Relaxed structures: W2MoSi6

In W2MoSi6, one Si atom in 18 (next to 1 Mo, 5 Si and 4 W) was replaced by Ga or As. All runs used one cell of 27 atoms, in which the atoms and the lattice relaxed.

Ga substituting for Si (next to 1 Mo, 5 Si and 4 W) in W2MoSi6 (Fmmm), 1 in 18, relaxed in PBEsol (VASP):
27
Lattice="0 -7.8642 -0.0005 0 3.9325 6.7913 -6.7913 3.9321 0.0002" pbc="T T T"
Si -4.539 -5.227 0.011
Si 0 -5.239 0.002
Si -2.252 -1.295 0.011
Si -2.261 -5.239 2.259
W 0 -3.979 2.261
W -4.494 -3.911 2.261
Si -2.266 -2.634 2.26
Si -4.53 -1.306 2.26
Ga 0 -1.328 2.258
W -2.298 0.021 2.261
Si -4.525 1.298 2.26
Si 0 1.279 2.261
Si 0 -5.238 4.529
Si 0 -2.635 4.535
Si -2.252 -1.296 4.519
W -4.524 0.002 4.534
Si -2.268 1.308 4.535
Si -4.539 2.636 4.519
W -2.267 3.934 4.534
Si -4.524 5.24 4.536
W 0 0.02 4.562
Mo 0 -3.911 6.758
Mo -2.267 0.001 6.787
Si -4.523 1.307 6.787
Si 0 1.295 6.788
Mo -4.524 3.934 6.787
Si -2.268 5.239 6.788

As substituting for Si (next to 1 Mo, 5 Si and 4 W) in W2MoSi6 (Fmmm), 1 in 18, relaxed in PBEsol (VASP):
27
Lattice="0 -7.843 -0.0012 0 3.9225 6.8097 -6.8089 3.9215 0.0006" pbc="T T T"
Si 0 -5.213 0.002
Mo 0 -0.002 0.004
Si 0 -6.491 2.267
Si -2.268 -5.215 2.265
W 0 -3.93 2.265
Si -2.316 -2.642 2.265
Si -4.541 -1.294 2.266
As 0 -1.305 2.265
W -2.265 -0.001 2.266
Si -4.493 1.28 2.266
W -4.543 3.92 2.266
Si 0 -5.215 4.541
W -2.27 -3.915 4.543
Si -2.275 -1.295 4.548
W -4.539 0.006 4.544
W 0 -0.001 4.54
Si -2.271 1.299 4.544
Si -4.534 2.626 4.549
Si -4.538 5.22 4.545
Si 0 -2.641 4.592
Si -4.533 -1.294 6.803
Mo -2.271 0.007 6.808
Si -4.539 1.297 6.808
Si 0 1.278 6.764
Si -2.276 2.627 6.803
Mo -4.538 3.929 6.809
Si -2.27 5.219 6.809
